Relaxed structures: Lu2Si2O7

In Lu2Si2O7, one O atom in 28 (site 3 of 3) was replaced by H, S or Se. All runs used one cell of 44 atoms, in which the atoms and the lattice relaxed.

Lu2Si2O7 (C2/m), relaxed in r2SCAN+rVV10:
{"group": "C2/m", "cell": {"a": 6.749, "b": 8.794, "c": 4.714, "beta": 102.0}, "sites": [["Lu", "4g", 0, 0.3068, 0], ["O", "2c", 0, 0, 0.5], ["O", "4i", 0.115, 0.5, 0.2835], ["O", "8j", 0.2372, 0.1521, 0.2206], ["Si", "4i", 0.2207, 0, 0.4123]]}

H substituting for O (site 3 of 3) in Lu2Si2O7 (C2/m), 1 in 28, spin-polarized, relaxed in HSE06:
44
Lattice="-4.3841 4.3878 4.6481 -4.4374 -4.404 4.6134 4.7954 0.0651 9.2002" pbc="T T T"
Si 0.842 0.012 1.931
O -0.556 -0.61 2.675
Si -2.141 -0.141 2.816
O -2.615 -1.45 3.674
O -2.329 1.246 3.657
Lu -4.462 -1.785 4.753
O 0.468 -1.291 5.603
O 0.372 1.385 5.612
O -3.077 3.185 5.563
H -2.824 -3.015 5.69
O -3.909 0 5.941
O 2.92 0.077 5.893
Si 0.104 0.034 6.478
O -1.482 -0.08 6.852
Si -3.041 -0.002 7.304
Si 3.706 0.079 7.309
O -5.92 0.057 7.924
O 0.884 0.074 7.898
O -3.425 -1.312 8.184
O -3.261 1.351 8.177
Lu -5.261 1.815 9.08
Lu -2.03 -2.652 9.184
Lu -5.464 -1.624 9.249
Lu 1.367 -1.63 9.196
Lu 1.404 1.75 9.238
Lu -1.94 2.777 9.208
O -0.639 -1.266 10.213
O -0.583 1.39 10.266
O -4.886 0.109 10.488
O 1.97 0.036 10.553
Si -0.933 0.046 11.135
O -2.515 0.081 11.51
Si -4.095 0.08 11.902
O -6.972 0.075 12.485
O -0.145 0.009 12.551
O -1.048 -2.999 12.816
O -4.4 -1.266 12.784
O -4.404 1.388 12.823
O -0.993 3.122 12.817
Lu 0.386 1.737 13.817
O -1.637 1.39 14.834
O -1.688 -1.268 14.888
Si -1.969 0.086 15.743
O -3.533 0.092 16.186

H substituting for O (site 3 of 3) in Lu2Si2O7 (C2/m), 1 in 28, spin-polarized, relaxed in PBEsol:
44
Lattice="-4.3695 4.3638 4.6487 -4.4182 -4.369 4.6079 4.7807 0.0685 9.199" pbc="T T T"
Si 0.847 0.016 1.935
O -0.549 -0.621 2.7
Si -2.146 -0.14 2.815
O -2.619 -1.463 3.669
O -2.332 1.253 3.663
Lu -4.446 -1.781 4.759
O 0.485 -1.301 5.601
O 0.381 1.392 5.605
O -3.058 3.157 5.56
H -2.819 -2.971 5.696
O -3.913 0.005 5.927
O 2.893 0.082 5.881
Si 0.12 0.033 6.476
O -1.474 -0.093 6.845
Si -3.04 0.001 7.296
Si 3.682 0.087 7.307
O -5.878 0.069 7.929
O 0.901 0.082 7.905
O -3.431 -1.316 8.18
O -3.249 1.362 8.176
Lu -5.238 1.825 9.068
Lu -2.019 -2.619 9.176
Lu -5.443 -1.608 9.245
Lu 1.366 -1.618 9.193
Lu 1.399 1.754 9.234
Lu -1.928 2.758 9.207
O -0.622 -1.265 10.206
O -0.562 1.406 10.266
O 1.956 0.044 10.538
O -4.887 0.127 10.469
Si -0.913 0.052 11.136
O -2.504 0.096 11.503
Si -4.092 0.096 11.891
O -6.918 0.085 12.486
O -0.124 0.01 12.561
O -1.051 -2.948 12.81
O -4.389 -1.261 12.776
O -4.397 1.409 12.822
O -1.001 3.096 12.817
Lu 0.39 1.741 13.81
O -1.612 1.411 14.826
O -1.671 -1.261 14.88
Si -1.945 0.101 15.74
O -3.516 0.111 16.184

H substituting for O (site 3 of 3) in Lu2Si2O7 (C2/m), 1 in 28, spin-polarized, relaxed in r2SCAN:
44
Lattice="-4.3799 4.3702 4.643 -4.4294 -4.3777 4.6036 4.7936 0.0676 9.1902" pbc="T T T"
Si 0.844 0.017 1.931
O -0.551 -0.616 2.685
Si -2.14 -0.143 2.809
O -2.622 -1.454 3.66
O -2.329 1.244 3.654
Lu -4.456 -1.782 4.751
O 0.48 -1.294 5.6
O 0.377 1.383 5.606
O -3.07 3.172 5.555
H -2.817 -2.985 5.685
O -3.908 0.004 5.926
O 2.917 0.081 5.88
Si 0.109 0.032 6.473
O -1.479 -0.091 6.838
Si -3.039 0.002 7.289
Si 3.702 0.085 7.297
O -5.905 0.065 7.916
O 0.887 0.079 7.894
O -3.431 -1.306 8.172
O -3.255 1.356 8.163
Lu -5.254 1.821 9.063
Lu -2.024 -2.626 9.169
Lu -5.456 -1.614 9.237
Lu 1.37 -1.622 9.185
Lu 1.403 1.753 9.225
Lu -1.934 2.764 9.198
O -0.628 -1.259 10.202
O -0.57 1.398 10.259
O 1.975 0.042 10.533
O -4.882 0.12 10.466
Si -0.925 0.052 11.126
O -2.509 0.093 11.494
Si -4.091 0.092 11.88
O -0.138 0.012 12.543
O -6.954 0.086 12.469
O -1.049 -2.966 12.792
O -4.396 -1.256 12.761
O -4.402 1.399 12.804
O -0.996 3.109 12.798
Lu 0.391 1.741 13.797
O -1.622 1.4 14.817
O -1.678 -1.258 14.87
Si -1.958 0.097 15.726
O -3.523 0.107 16.167

H substituting for O (site 3 of 3) in Lu2Si2O7 (C2/m), 1 in 28, spin-polarized, relaxed in r2SCAN+rVV10:
44
Lattice="-4.3698 4.354 4.6265 -4.4168 -4.3557 4.5842 4.7976 0.069 9.1701" pbc="T T T"
Si 0.845 0.022 1.93
O -0.546 -0.621 2.687
Si -2.136 -0.144 2.796
O -2.623 -1.458 3.639
O -2.324 1.241 3.641
Lu -4.446 -1.781 4.737
O -3.059 3.163 5.536
O 0.495 -1.297 5.591
O 0.385 1.381 5.594
H -2.804 -2.964 5.673
O -3.898 0.007 5.899
O 2.919 0.084 5.861
Si 0.119 0.029 6.459
O -1.47 -0.101 6.814
Si -3.031 0.002 7.259
Si 3.702 0.09 7.277
O -5.885 0.071 7.892
O 0.894 0.082 7.879
O -3.427 -1.305 8.139
O -3.241 1.356 8.132
Lu -5.236 1.826 9.029
Lu -2.011 -2.603 9.14
Lu -5.438 -1.607 9.207
Lu 1.38 -1.618 9.161
Lu 1.411 1.756 9.2
Lu -1.92 2.75 9.171
O -0.61 -1.254 10.175
O -0.55 1.402 10.237
O -4.865 0.128 10.425
O 1.989 0.046 10.5
Si -0.907 0.056 11.099
O -2.492 0.1 11.456
Si -4.075 0.099 11.836
O -6.927 0.092 12.429
O -0.123 0.013 12.515
O -1.039 -2.938 12.747
O -4.379 -1.25 12.713
O -4.386 1.404 12.761
O -0.987 3.097 12.758
Lu 0.406 1.745 13.756
O -1.656 -1.251 14.833
O -1.595 1.407 14.777
Si -1.933 0.105 15.685
O -3.499 0.119 16.12

S substituting for O (site 3 of 3) in Lu2Si2O7 (C2/m), 1 in 28, relaxed in r2SCAN+rVV10:
44
Lattice="-4.4101 4.4905 4.6089 -4.3606 -4.4684 4.6339 4.7817 -0.0531 9.195" pbc="T T T"
O -0.508 -0.587 2.524
Si -2.085 -0.115 2.744
O -2.563 -1.416 3.601
O -2.257 1.278 3.579
O 0.411 1.32 5.533
O 0.381 -1.372 5.632
O -2.959 3.023 5.612
O 2.899 0.013 5.899
O -3.926 0.069 5.938
S -3.051 -2.875 6.073
Si 0.08 0.005 6.456
Si -3.367 4.148 6.7
O -1.496 0.078 6.842
Si 3.7 0.013 7.302
Si -3.051 0.076 7.322
O -5.888 0.021 7.894
O 0.883 -0.032 7.871
O -2.464 4.238 8.022
O -3.336 1.445 8.169
O -3.296 -1.155 8.37
Lu -1.979 -2.796 9.105
Lu -5.335 1.792 9.085
Lu -5.312 -1.678 9.214
Lu 1.414 -1.742 9.177
Lu 1.362 1.673 9.177
Lu -1.979 2.697 9.363
O -0.609 -1.409 10.209
O -0.571 1.271 10.165
O -4.887 0.041 10.507
O 1.99 -0.049 10.484
Si -0.938 -0.047 11.04
O -2.499 0.022 11.46
Si -4.074 -0.02 11.912
O -0.118 0.054 12.438
O -1.023 -3.133 12.819
O -4.332 -1.372 12.802
O -4.355 1.316 12.816
O -0.973 3.128 12.764
Lu 0.222 -1.624 13.723
Lu 0.401 1.692 13.774
O -1.722 -1.304 14.791
O -1.602 1.358 14.793
Si -1.943 0.036 15.696
O -3.495 0.118 16.163

Se substituting for O (site 3 of 3) in Lu2Si2O7 (C2/m), 1 in 28, relaxed in r2SCAN+rVV10:
44
Lattice="-4.4236 4.529 4.6047 -4.3564 -4.482 4.6227 4.7712 -0.0553 9.1652" pbc="T T T"
O -0.516 -0.708 2.575
Si -2.079 -0.135 2.747
O -2.603 -1.428 3.594
O -2.234 1.266 3.569
O 0.411 1.328 5.493
O 0.363 -1.372 5.624
O -2.963 3.009 5.598
O 2.893 0.03 5.875
O -3.935 0.102 5.933
Se -3.089 -2.842 6.174
Si 0.069 0.021 6.426
Si -3.389 4.077 6.731
O -1.504 0.13 6.815
Si -3.051 0.13 7.314
O 0.879 -0.025 7.84
O -5.9 0.05 7.876
O -2.453 4.212 8.023
O -3.344 1.508 8.147
O -3.274 -1.072 8.403
Lu -1.989 -2.806 9.045
Lu -5.346 1.838 9.038
Lu 1.404 -1.745 9.14
Lu 1.35 1.68 9.147
Lu -5.303 -1.658 9.179
Lu -1.993 2.719 9.398
O -0.572 1.269 10.117
O -0.623 -1.414 10.173
O 2.01 -0.06 10.446
O -4.911 0.061 10.479
Si -0.958 -0.045 10.988
O -2.516 0.061 11.407
Si -0.662 -4.457 11.901
Si -4.088 -0.004 11.88
O -0.137 0.075 12.386
O -0.991 3.163 12.716
O -1.032 -3.135 12.784
O -4.316 -1.361 12.772
O -4.366 1.333 12.786
Lu 0.172 -1.593 13.668
Lu 0.381 1.705 13.719
O -1.761 -1.279 14.743
O -1.619 1.386 14.74
Si -1.967 0.065 15.646
O -3.514 0.164 16.122
